Relaxed structures: Ba5Ga5Sn

In Ba5Ga5Sn, one Ba atom in 15 (14-fold site) was replaced by Sr, Y or Hf. All runs used one cell of 33 atoms, in which the atoms and the lattice relaxed.

Ba5Ga5Sn (P-6m2), relaxed in r2SCAN:
{"group": "P-6m2", "cell": {"a": 6.034, "c": 10.902}, "sites": [["Ba", "1a", 0, 0, 0], ["Ba", "2h", "1/3", "2/3", 0.2047], ["Ba", "2i", "2/3", "1/3", 0.3314], ["Ga", "2g", 0, 0, 0.3324], ["Ga", "3k", 0.1845, 0.3689, 0.5], ["Sn", "1e", "2/3", "1/3", 0]]}

Ba5Ga5Sn (P-6m2), relaxed in PBEsol:
{"group": "P-6m2", "cell": {"a": 5.942, "c": 10.704}, "sites": [["Ba", "1a", 0, 0, 0], ["Ba", "2h", "1/3", "2/3", 0.3313], ["Ba", "2i", "2/3", "1/3", 0.2037], ["Ga", "2g", 0, 0, 0.3265], ["Ga", "3k", 0.3655, 0.1828, 0.5], ["Sn", "1c", "1/3", "2/3", 0]]}

Ba5Ga5Sn (P-6m2), relaxed in HSE06:
{"group": "P-6m2", "cell": {"a": 6.041, "c": 10.939}, "sites": [["Ba", "1a", 0, 0, 0], ["Ba", "2h", "1/3", "2/3", 0.3317], ["Ba", "2i", "2/3", "1/3", 0.2045], ["Ga", "2g", 0, 0, 0.3295], ["Ga", "3k", 0.366, 0.183, 0.5], ["Sn", "1c", "1/3", "2/3", 0]]}

Sr substituting for Ba (14-fold site) in Ba5Ga5Sn (P-6m2), 1 in 15, relaxed in r2SCAN:
{"group": "P31m", "cell": {"a": 10.433, "c": 10.852}, "sites": [["Ba", "1a", 0, 0, 0.3234], ["Ba", "2b", "1/3", "2/3", 0.3332], ["Ba", "2b", "1/3", "2/3", 0.67], ["Ba", "3c", 0, 0.3322, 0.999], ["Ba", "3c", 0, 0.6609, 0.2055], ["Ba", "3c", 0, 0.6672, 0.7963], ["Ga", "3c", 0, 0.3312, 0.6693], ["Ga", "3c", 0, 0.3334, 0.3327], ["Ga", "3c", 0, 0.5181, 0.5016], ["Ga", "6d", 0.1474, 0.8172, 0.5008], ["Sn", "1a", 0, 0, 0.9876], ["Sn", "2b", "1/3", "2/3", 0.0019], ["Sr", "1a", 0, 0, 0.6613]]}

Sr substituting for Ba (14-fold site) in Ba5Ga5Sn (P-6m2), 1 in 15, relaxed in PBEsol:
{"group": "P31m", "cell": {"a": 10.273, "c": 10.678}, "sites": [["Ba", "1a", 0, 0, 0.3243], ["Ba", "2b", "1/3", "2/3", 0.3327], ["Ba", "2b", "1/3", "2/3", 0.6696], ["Ba", "3c", 0, 0.3318, 0.9992], ["Ba", "3c", 0, 0.6613, 0.2048], ["Ba", "3c", 0, 0.6652, 0.7973], ["Ga", "3c", 0, 0.331, 0.6751], ["Ga", "3c", 0, 0.3334, 0.3266], ["Ga", "3c", 0, 0.5157, 0.5015], ["Ga", "6d", 0.1495, 0.8187, 0.5006], ["Sn", "1a", 0, 0, 0.9886], ["Sn", "2b", "1/3", "2/3", 0.0016], ["Sr", "1a", 0, 0, 0.6626]]}

Sr substituting for Ba (14-fold site) in Ba5Ga5Sn (P-6m2), 1 in 15, relaxed in HSE06:
{"group": "P31m", "cell": {"a": 10.444, "c": 10.9}, "sites": [["Ba", "1a", 0, 0, 0.3251], ["Ba", "2b", "1/3", "2/3", 0.3332], ["Ba", "2b", "1/3", "2/3", 0.6697], ["Ba", "3c", 0, 0.3323, 0.9991], ["Ba", "3c", 0, 0.6617, 0.2048], ["Ba", "3c", 0, 0.667, 0.7965], ["Ga", "3c", 0, 0.3316, 0.6723], ["Ga", "3c", 0, 0.3334, 0.3296], ["Ga", "3c", 0, 0.5163, 0.5013], ["Ga", "6d", 0.1493, 0.8185, 0.5007], ["Sn", "1a", 0, 0, 0.9887], ["Sn", "2b", "1/3", "2/3", 0.0019], ["Sr", "1a", 0, 0, 0.6621]]}

Y substituting for Ba (14-fold site) in Ba5Ga5Sn (P-6m2), 1 in 15, relaxed in r2SCAN:
{"group": "P31m", "cell": {"a": 10.344, "c": 10.866}, "sites": [["Ba", "1a", 0, 0, 0.3039], ["Ba", "2b", "1/3", "2/3", 0.3396], ["Ba", "2b", "1/3", "2/3", 0.6743], ["Ba", "3c", 0, 0.3302, 0.9989], ["Ba", "3c", 0, 0.6499, 0.2082], ["Ba", "3c", 0, 0.6658, 0.7957], ["Ga", "3c", 0, 0.3284, 0.6752], ["Ga", "3c", 0, 0.3324, 0.3313], ["Ga", "3c", 0, 0.5179, 0.5041], ["Ga", "6d", 0.146, 0.8248, 0.5028], ["Sn", "1a", 0, 0, 0.9506], ["Sn", "2b", "1/3", "2/3", 0.0069], ["Y", "1a", 0, 0, 0.6475]]}

Y substituting for Ba (14-fold site) in Ba5Ga5Sn (P-6m2), 1 in 15, relaxed in PBEsol:
{"group": "P31m", "cell": {"a": 10.175, "c": 10.697}, "sites": [["Ba", "1a", 0, 0, 0.3048], ["Ba", "2b", "1/3", "2/3", 0.3382], ["Ba", "2b", "1/3", "2/3", 0.6742], ["Ba", "3c", 0, 0.3294, 0], ["Ba", "3c", 0, 0.6501, 0.2072], ["Ba", "3c", 0, 0.6635, 0.7971], ["Ga", "3c", 0, 0.3253, 0.6813], ["Ga", "3c", 0, 0.3322, 0.3252], ["Ga", "3c", 0, 0.5141, 0.5048], ["Ga", "6d", 0.1483, 0.8248, 0.5022], ["Sn", "1a", 0, 0, 0.9495], ["Sn", "2b", "1/3", "2/3", 0.0063], ["Y", "1a", 0, 0, 0.6486]]}

Y substituting for Ba (14-fold site) in Ba5Ga5Sn (P-6m2), 1 in 15, relaxed in HSE06:
{"group": "P31m", "cell": {"a": 10.362, "c": 10.901}, "sites": [["Ba", "1a", 0, 0, 0.3048], ["Ba", "2b", "1/3", "2/3", 0.3398], ["Ba", "2b", "1/3", "2/3", 0.6743], ["Ba", "3c", 0, 0.3304, 0.999], ["Ba", "3c", 0, 0.651, 0.2076], ["Ba", "3c", 0, 0.6656, 0.7956], ["Ga", "3c", 0, 0.3292, 0.6778], ["Ga", "3c", 0, 0.3322, 0.3288], ["Ga", "3c", 0, 0.5164, 0.5037], ["Ga", "6d", 0.1475, 0.8254, 0.503], ["Sn", "1a", 0, 0, 0.9498], ["Sn", "2b", "1/3", "2/3", 0.0072], ["Y", "1a", 0, 0, 0.6475]]}

Hf substituting for Ba (14-fold site) in Ba5Ga5Sn (P-6m2), 1 in 15, relaxed in r2SCAN:
{"group": "P31m", "cell": {"a": 10.253, "c": 10.928}, "sites": [["Ba", "1a", 0, 0, 0.2985], ["Ba", "2b", "1/3", "2/3", 0.3454], ["Ba", "2b", "1/3", "2/3", 0.6784], ["Ba", "3c", 0, 0.3257, 0.9999], ["Ba", "3c", 0, 0.64, 0.2103], ["Ba", "3c", 0, 0.6639, 0.7926], ["Ga", "3c", 0, 0.3261, 0.6815], ["Ga", "3c", 0, 0.3308, 0.3308], ["Ga", "3c", 0, 0.5186, 0.5068], ["Ga", "6d", 0.1457, 0.8326, 0.5051], ["Hf", "1a", 0, 0, 0.6314], ["Sn", "1a", 0, 0, 0.9055], ["Sn", "2b", "1/3", "2/3", 0.0103]]}

Hf substituting for Ba (14-fold site) in Ba5Ga5Sn (P-6m2), 1 in 15, relaxed in PBEsol:
{"group": "P31m", "cell": {"a": 10.082, "c": 10.762}, "sites": [["Ba", "1a", 0, 0, 0.2984], ["Ba", "2b", "1/3", "2/3", 0.3436], ["Ba", "2b", "1/3", "2/3", 0.6779], ["Ba", "3c", 0, 0.3236, 0.0022], ["Ba", "3c", 0, 0.6406, 0.2095], ["Ba", "3c", 0, 0.6601, 0.7944], ["Ga", "3c", 0, 0.3209, 0.6876], ["Ga", "3c", 0, 0.3312, 0.3254], ["Ga", "3c", 0, 0.5141, 0.5078], ["Ga", "6d", 0.1473, 0.8314, 0.5044], ["Hf", "1a", 0, 0, 0.6303], ["Sn", "1a", 0, 0, 0.9031], ["Sn", "2b", "1/3", "2/3", 0.0091]]}

Hf substituting for Ba (14-fold site) in Ba5Ga5Sn (P-6m2), 1 in 15, relaxed in HSE06:
{"group": "P31m", "cell": {"a": 10.272, "c": 10.963}, "sites": [["Ba", "1a", 0, 0, 0.3005], ["Ba", "2b", "1/3", "2/3", 0.3457], ["Ba", "2b", "1/3", "2/3", 0.6787], ["Ba", "3c", 0, 0.3261, 0.9999], ["Ba", "3c", 0, 0.6406, 0.2098], ["Ba", "3c", 0, 0.6637, 0.7923], ["Ga", "3c", 0, 0.3261, 0.6837], ["Ga", "3c", 0, 0.3306, 0.3288], ["Ga", "3c", 0, 0.5168, 0.5066], ["Ga", "6d", 0.147, 0.832, 0.5051], ["Hf", "1a", 0, 0, 0.6315], ["Sn", "1a", 0, 0, 0.9038], ["Sn", "2b", "1/3", "2/3", 0.0105]]}
